Relaxed structures: Rh2Pt

One point defect at a time was put into Rh2Pt: Rh vacancy (site 1 of 2); Pt vacancy; Rh-on-Pt antisite. The perfect cell has 24 atoms. Its lattice was held, and the atoms relaxed.

Rh2Pt (Pnma), relaxed in PBEsol:
{"group": "Pnma", "cell": {"a": 5.406, "b": 3.834, "c": 8.108}, "sites": [["Pt", "4c", 0.1265, 0.25, 0.4149], ["Rh", "4c", 0.1237, 0.25, 0.0827], ["Rh", "4c", 0.1245, 0.25, 0.7526]]}

A neutral Rh vacancy (site 1 of 2) in Rh2Pt (Pnma), 24-atom cell, relaxed in r2SCAN:
23
Lattice="-5.438 3.8526 0 5.438 3.8526 0 0 -3.8526 -8.1553" pbc="T T T"
Pt -3.4 -0.97 -7.463
Rh -0.664 -0.968 -7.475
Pt 2.038 -0.957 -7.463
Rh -0.664 2.894 -7.475
Rh -4.73 0.963 -6.135
Rh -2.048 0.963 -6.071
Rh 0.657 0.963 -6.125
Rh 3.405 0.963 -6.063
Pt -0.711 -0.934 -4.741
Rh -3.384 2.865 -4.731
Pt -0.711 2.86 -4.741
Rh 2.054 2.914 -4.731
Pt 0.655 0.963 -3.379
Rh 3.389 0.963 -3.403
Pt 0.726 4.816 -3.388
Rh -3.385 2.869 -2.094
Rh 2.053 2.91 -2.094
Rh -0.689 2.877 -2.031
Rh 4.749 2.902 -2.031
Rh 0.652 0.963 -0.682
Pt -2.033 4.816 -0.717
Rh 0.689 4.816 -0.685
Pt 3.401 4.816 -0.743

A neutral Rh vacancy (site 1 of 2) in Rh2Pt (Pnma), 24-atom cell, relaxed in PBEsol:
23
Lattice="-5.4056 3.8343 0 5.4056 3.8343 0 0 -3.8343 -8.1079" pbc="T T T"
Pt -3.382 -0.965 -7.42
Rh -0.661 -0.963 -7.431
Pt 2.024 -0.952 -7.42
Rh -0.661 2.88 -7.431
Rh -4.707 0.959 -6.096
Rh 0.657 0.959 -6.086
Rh -2.036 0.959 -6.038
Rh 3.385 0.959 -6.036
Pt -0.706 -0.931 -4.714
Pt -0.706 2.848 -4.714
Rh -3.366 2.855 -4.706
Rh 2.04 2.897 -4.706
Pt 0.654 0.959 -3.36
Rh 3.369 0.959 -3.382
Pt 0.721 4.793 -3.369
Rh -3.365 2.858 -2.075
Rh 2.04 2.893 -2.075
Rh -0.682 2.866 -2.021
Rh 4.723 2.886 -2.021
Rh 0.651 0.959 -0.68
Pt -2.019 4.793 -0.706
Rh 0.683 4.793 -0.682
Pt 3.382 4.793 -0.738

A neutral Pt vacancy in Rh2Pt (Pnma), 24-atom cell, relaxed in r2SCAN:
23
Lattice="-5.438 3.8526 0 5.438 3.8526 0 0 -3.8526 -8.1553" pbc="T T T"
Pt -3.375 -1.011 -7.502
Rh -0.682 -1.008 -7.514
Pt 2.063 -0.915 -7.502
Rh -0.682 2.934 -7.514
Rh 0.692 0.963 -6.157
Rh -4.778 0.963 -6.144
Rh -2.05 0.963 -6.12
Rh 3.405 0.963 -6.115
Pt -0.692 -0.961 -4.77
Rh -3.398 2.891 -4.758
Pt -0.692 2.888 -4.77
Rh 2.04 2.888 -4.758
Rh -2.042 0.963 -3.362
Pt 0.672 0.963 -3.372
Rh 3.39 0.963 -3.376
Pt 0.704 4.816 -3.373
Rh -0.701 2.846 -1.976
Rh -3.376 2.858 -2.039
Rh 2.062 2.921 -2.039
Rh 4.737 2.933 -1.976
Rh 0.628 0.963 -0.665
Pt -2.03 4.816 -0.692
Rh 0.697 4.816 -0.678

A neutral Pt vacancy in Rh2Pt (Pnma), 24-atom cell, relaxed in PBEsol:
23
Lattice="-5.4056 3.8343 0 5.4056 3.8343 0 0 -3.8343 -8.1079" pbc="T T T"
Pt -3.357 -1.004 -7.456
Rh -0.676 -0.999 -7.466
Pt 2.049 -0.913 -7.456
Rh -0.676 2.916 -7.466
Rh -4.746 0.959 -6.107
Rh -2.037 0.959 -6.081
Rh 0.685 0.959 -6.119
Rh 3.384 0.959 -6.085
Pt -0.687 -0.957 -4.741
Rh -3.377 2.876 -4.73
Pt -0.687 2.874 -4.741
Rh 2.029 2.875 -4.73
Pt 0.671 0.959 -3.352
Rh 3.369 0.959 -3.362
Pt 0.697 4.793 -3.353
Rh -2.03 0.959 -3.343
Rh -3.359 2.847 -2.025
Rh -0.696 2.836 -1.971
Rh 2.047 2.905 -2.025
Rh 4.71 2.915 -1.971
Rh 0.629 0.959 -0.663
Pt -2.018 4.793 -0.687
Rh 0.691 4.793 -0.675

A neutral Rh-on-Pt antisite in Rh2Pt (Pnma), 24-atom cell, relaxed in r2SCAN:
24
Lattice="-5.438 3.8526 0 5.438 3.8526 0 0 -3.8526 -8.1553" pbc="T T T"
Pt -3.4 -0.974 -7.469
Rh -0.678 -0.975 -7.49
Pt 2.038 -0.953 -7.469
Rh -0.678 2.901 -7.49
Rh -4.76 0.963 -6.139
Rh -2.041 0.963 -6.1
Rh 0.679 0.963 -6.14
Rh 3.397 0.963 -6.108
Pt -0.689 -0.963 -4.774
Rh -3.39 2.89 -4.752
Pt -0.689 2.889 -4.774
Rh 2.048 2.889 -4.752
Rh -2.048 0.963 -3.389
Pt 0.688 0.963 -3.381
Rh 3.392 0.963 -3.397
Pt 0.685 4.816 -3.382
Rh -3.39 2.878 -2.055
Rh 2.048 2.901 -2.055
Rh -0.685 2.877 -2.004
Rh 4.753 2.902 -2.004
Rh 0.656 0.963 -0.671
Pt -2.033 4.816 -0.696
Rh 0.687 4.816 -0.674
Rh 3.41 4.816 -0.702

A neutral Rh-on-Pt antisite in Rh2Pt (Pnma), 24-atom cell, relaxed in PBEsol:
24
Lattice="-5.4056 3.8343 0 5.4056 3.8343 0 0 -3.8343 -8.1079" pbc="T T T"
Pt -3.381 -0.969 -7.426
Rh -0.673 -0.97 -7.445
Pt 2.025 -0.948 -7.426
Rh -0.673 2.887 -7.445
Rh -4.731 0.959 -6.102
Rh -2.029 0.959 -6.066
Rh 0.674 0.959 -6.101
Rh 3.377 0.959 -6.075
Pt -0.685 -0.958 -4.745
Rh -3.37 2.876 -4.725
Pt -0.685 2.876 -4.745
Rh 2.035 2.876 -4.725
Rh -2.035 0.959 -3.368
Pt 0.685 0.959 -3.362
Rh 3.372 0.959 -3.378
Pt 0.682 4.793 -3.363
Rh -3.37 2.865 -2.04
Rh -0.681 2.863 -1.996
Rh 2.035 2.887 -2.04
Rh 4.725 2.888 -1.996
Rh 0.653 0.959 -0.669
Pt -2.02 4.793 -0.691
Rh 0.682 4.793 -0.671
Rh 3.389 4.793 -0.695
